Relaxed structures: SiO2

In SiO2, one Si atom in 9 was replaced by B, Al or Ga. All runs used one cell of 27 atoms, in which the atoms and the lattice relaxed.

B substituting for Si in SiO2 (P3121), 1 in 9, spin-polarized, relaxed in PBE (VASP):
27
Lattice="5.0167 -0.0006 5.4407 -2.5197 4.2693 5.4506 -2.51 -4.2539 5.4428" pbc="T T T"
Si -1.238 -1.969 3.606
O -1.739 -0.628 4.369
O 1.692 1.048 4.715
B 2.44 0.02 5.435
O 1.513 -0.993 5.952
O -1.029 3.161 6.133
O 3.212 0.56 6.566
O -1.69 0.656 6.684
Si 1.339 -2.132 7.097
Si -1.221 2.076 7.323
O 2.715 -2.417 7.908
O -2.32 -2.681 7.996
O 0.175 1.854 8.118
O 0.168 -1.711 8.154
O 2.721 2.418 8.444
O -2.329 2.628 8.367
Si -1.16 -2.121 9.009
Si 1.291 2.287 9.213
O -1.702 -0.745 9.689
O 0.887 3.709 9.921
O -3.603 1.079 10.12
O 1.384 1.139 10.361
Si -2.613 -0.006 10.809
Si 2.36 -0.001 10.992
O 1.427 -1.148 11.653
O -1.613 0.725 11.86
Si 1.259 -2.347 12.74

Al substituting for Si in SiO2 (P3121), 1 in 9, spin-polarized, relaxed in PBE (VASP) (doubtful):
27
Lattice="5.0603 -0.0208 5.5772 -2.5225 4.4644 5.5535 -2.5121 -4.4883 5.5774" pbc="T T T"
Si -1.18 -2.223 3.742
O -1.618 -0.836 4.467
O 1.36 1.135 4.786
Al 2.394 -0.011 5.598
O -1.07 3.382 6.333
O 1.442 -1.199 6.457
O -1.678 0.805 6.538
O 3.471 0.837 6.676
Si -1.211 2.124 7.359
Si 1.317 -2.39 7.537
O -2.272 -2.395 8.145
O 0.221 1.796 8.06
O 2.739 -2.724 8.259
O -2.306 2.494 8.505
O 2.72 2.629 8.462
O 0.264 -1.895 8.685
Si 1.314 2.241 9.19
Si -1.219 -2.109 9.351
O 0.804 3.528 10.008
O -1.621 -0.73 10.125
O 1.535 0.976 10.193
O -3.526 1.083 10.426
Si 2.466 -0.038 11.055
Si -2.609 -0.011 11.203
O 1.487 -1.056 11.862
O -1.716 0.71 12.36
Si 1.363 -2.263 12.955

Ga substituting for Si in SiO2 (P3121), 1 in 9, spin-polarized, relaxed in PBE (VASP):
27
Lattice="5.0611 0.0074 5.5682 -2.5015 4.4691 5.5476 -2.5081 -4.4657 5.5422" pbc="T T T"
Si -1.168 -2.18 3.715
O -1.642 -0.776 4.388
O 1.251 1.263 4.902
Ga 2.386 0.014 5.594
O -1.048 3.361 6.266
O 1.35 -1.242 6.422
O -1.698 0.794 6.533
O 3.618 0.772 6.722
Si -1.196 2.123 7.318
Si 1.323 -2.407 7.54
O 0.236 1.779 8.016
O -2.208 -2.319 8.111
O 2.78 -2.699 8.211
O 2.747 2.578 8.427
O -2.266 2.531 8.479
O 0.318 -1.909 8.734
Si 1.315 2.265 9.142
Si -1.196 -2.022 9.349
O 0.839 3.64 9.829
O -1.589 -0.601 10.051
O 1.498 1.053 10.217
O -3.499 1.172 10.439
Si 2.453 0.007 11.014
Si -2.588 0.04 11.172
O 1.496 -1.062 11.786
O -1.71 0.689 12.385
Si 1.424 -2.247 12.907
